Relaxed structures: Ag4Cu3Al

Biaxial strain was applied to Ag4Cu3Al in the (100) plane. Positive strain is tensile. Indices refer to the conventional cell of the ordered crystal (Pmm2). The atoms and the rest of the lattice relaxed, so that the only stress is the imposed one.

Ag4Cu3Al (Pmm2), relaxed in r2SCAN (VASP):
{"group": "Pmm2", "cell": {"a": 2.849, "b": 8.85, "c": 4.722}, "sites": [["Ag", "1b", 0, 0.5, 0.651], ["Ag", "1d", 0.5, 0.5, 0.1587], ["Ag", "2g", 0, 0.2348, 0.9998], ["Al", "1a", 0, 0, 0.3687], ["Cu", "1c", 0.5, 0, 0.8256], ["Cu", "2h", 0.5, 0.2356, 0.4982]]}

Ag4Cu3Al (Pmm2), relaxed in LDA (CP2K):
{"group": "Pmm2", "cell": {"a": 2.813, "b": 8.684, "c": 4.657}, "sites": [["Ag", "1b", 0, 0.5, 0.6517], ["Ag", "1d", 0.5, 0.5, 0.1589], ["Ag", "2g", 0, 0.2343, 0.0012], ["Al", "1a", 0, 0, 0.367], ["Cu", "1c", 0.5, 0, 0.8207], ["Cu", "2h", 0.5, 0.2376, 0.4996]]}

Ag4Cu3Al (Pmm2), +1% biaxial strain in the (100) plane, relaxed in r2SCAN (VASP):
{"group": "Pmm2", "cell": {"a": 2.818, "b": 8.94, "c": 4.767}, "sites": [["Ag", "1b", 0, 0.5, 0.6578], ["Ag", "1d", 0.5, 0.5, 0.1656], ["Ag", "2g", 0, 0.235, 0.9995], ["Al", "1a", 0, 0, 0.3623], ["Cu", "1c", 0.5, 0, 0.8192], ["Cu", "2h", 0.5, 0.235, 0.498]]}

Ag4Cu3Al (Pmm2), +1% biaxial strain in the (100) plane, relaxed in PBEsol (VASP):
{"group": "Pmm2", "cell": {"a": 2.797, "b": 8.858, "c": 4.732}, "sites": [["Ag", "1b", 0, 0.5, 0.6578], ["Ag", "1d", 0.5, 0.5, 0.165], ["Ag", "2g", 0, 0.2357, 0], ["Al", "1a", 0, 0, 0.3596], ["Cu", "1c", 0.5, 0, 0.8188], ["Cu", "2h", 0.5, 0.2376, 0.4993]]}

Ag4Cu3Al (Pmm2), +1% biaxial strain in the (100) plane, relaxed in LDA (CP2K):
{"group": "Pmm2", "cell": {"a": 2.781, "b": 8.771, "c": 4.704}, "sites": [["Ag", "1b", 0, 0.5, 0.6578], ["Ag", "1d", 0.5, 0.5, 0.1651], ["Ag", "2g", 0, 0.2345, 0.0006], ["Al", "1a", 0, 0, 0.3615], ["Cu", "1c", 0.5, 0, 0.8157], ["Cu", "2h", 0.5, 0.2372, 0.4993]]}

Ag4Cu3Al (Pmm2), +2% biaxial strain in the (100) plane, relaxed in r2SCAN (VASP):
{"group": "Pmm2", "cell": {"a": 2.793, "b": 9.029, "c": 4.814}, "sites": [["Ag", "1b", 0, 0.5, 0.6628], ["Ag", "1d", 0.5, 0.5, 0.1709], ["Ag", "2g", 0, 0.2353, 0.9987], ["Al", "1a", 0, 0, 0.358], ["Cu", "1c", 0.5, 0, 0.8162], ["Cu", "2h", 0.5, 0.2338, 0.4973]]}

Ag4Cu3Al (Pmm2), +2% biaxial strain in the (100) plane, relaxed in PBEsol (VASP):
{"group": "Pmm2", "cell": {"a": 2.771, "b": 8.946, "c": 4.779}, "sites": [["Ag", "1b", 0, 0.5, 0.6631], ["Ag", "1d", 0.5, 0.5, 0.1706], ["Ag", "2g", 0, 0.2358, 0.9995], ["Al", "1a", 0, 0, 0.3551], ["Cu", "1c", 0.5, 0, 0.8144], ["Cu", "2h", 0.5, 0.2371, 0.4989]]}

Ag4Cu3Al (Pmm2), +2% biaxial strain in the (100) plane, relaxed in LDA (CP2K):
{"group": "Pmm2", "cell": {"a": 2.754, "b": 8.858, "c": 4.75}, "sites": [["Ag", "1b", 0, 0.5, 0.6635], ["Ag", "1d", 0.5, 0.5, 0.1709], ["Ag", "2g", 0, 0.2347, 0], ["Al", "1a", 0, 0, 0.3569], ["Cu", "1c", 0.5, 0, 0.8109], ["Cu", "2h", 0.5, 0.2368, 0.4989]]}

Ag4Cu3Al (Pmm2), +3% biaxial strain in the (100) plane, relaxed in r2SCAN (VASP):
{"group": "Pmm2", "cell": {"a": 2.769, "b": 9.117, "c": 4.861}, "sites": [["Ag", "1b", 0, 0.5, 0.6678], ["Ag", "1d", 0.5, 0.5, 0.1761], ["Ag", "2g", 0, 0.2353, 0.9985], ["Al", "1a", 0, 0, 0.3533], ["Cu", "1c", 0.5, 0, 0.8111], ["Cu", "2h", 0.5, 0.233, 0.4974]]}

Ag4Cu3Al (Pmm2), +3% biaxial strain in the (100) plane, relaxed in PBEsol (VASP):
{"group": "Pmm2", "cell": {"a": 2.746, "b": 9.033, "c": 4.826}, "sites": [["Ag", "1b", 0, 0.5, 0.668], ["Ag", "1d", 0.5, 0.5, 0.1756], ["Ag", "2g", 0, 0.2359, 0.999], ["Al", "1a", 0, 0, 0.3508], ["Cu", "1c", 0.5, 0, 0.8103], ["Cu", "2h", 0.5, 0.2366, 0.4987]]}

Ag4Cu3Al (Pmm2), +3% biaxial strain in the (100) plane, relaxed in LDA (CP2K):
{"group": "Pmm2", "cell": {"a": 2.729, "b": 8.945, "c": 4.797}, "sites": [["Ag", "1b", 0, 0.5, 0.668], ["Ag", "1d", 0.5, 0.5, 0.1756], ["Ag", "2g", 0, 0.2349, 0.9996], ["Al", "1a", 0, 0, 0.3527], ["Cu", "1c", 0.5, 0, 0.807], ["Cu", "2h", 0.5, 0.2362, 0.4987]]}

Ag4Cu3Al (Pmm2), +3% biaxial strain in the (100) plane, other dimensions held, relaxed in r2SCAN (VASP):
{"group": "Pmm2", "cell": {"a": 2.85, "b": 9.117, "c": 4.861}, "sites": [["Ag", "1b", 0, 0.5, 0.6603], ["Ag", "1d", 0.5, 0.5, 0.1684], ["Ag", "2g", 0, 0.2346, 0.9992], ["Al", "1a", 0, 0, 0.3621], ["Cu", "1c", 0.5, 0, 0.8158], ["Cu", "2h", 0.5, 0.2325, 0.4975]]}

Ag4Cu3Al (Pmm2), +3% biaxial strain in the (100) plane, other dimensions held, relaxed in PBEsol (VASP):
{"group": "Pmm2", "cell": {"a": 2.827, "b": 9.033, "c": 4.826}, "sites": [["Ag", "1b", 0, 0.5, 0.6605], ["Ag", "1d", 0.5, 0.5, 0.168], ["Ag", "2g", 0, 0.2353, 0.9998], ["Al", "1a", 0, 0, 0.3592], ["Cu", "1c", 0.5, 0, 0.8149], ["Cu", "2h", 0.5, 0.2362, 0.4989]]}

Ag4Cu3Al (Pmm2), +3% biaxial strain in the (100) plane, other dimensions held, relaxed in LDA (CP2K):
{"group": "Pmm2", "cell": {"a": 2.812, "b": 8.945, "c": 4.797}, "sites": [["Ag", "1b", 0, 0.5, 0.6605], ["Ag", "1d", 0.5, 0.5, 0.1681], ["Ag", "2g", 0, 0.2342, 0.0002], ["Al", "1a", 0, 0, 0.3615], ["Cu", "1c", 0.5, 0, 0.8119], ["Cu", "2h", 0.5, 0.236, 0.4988]]}
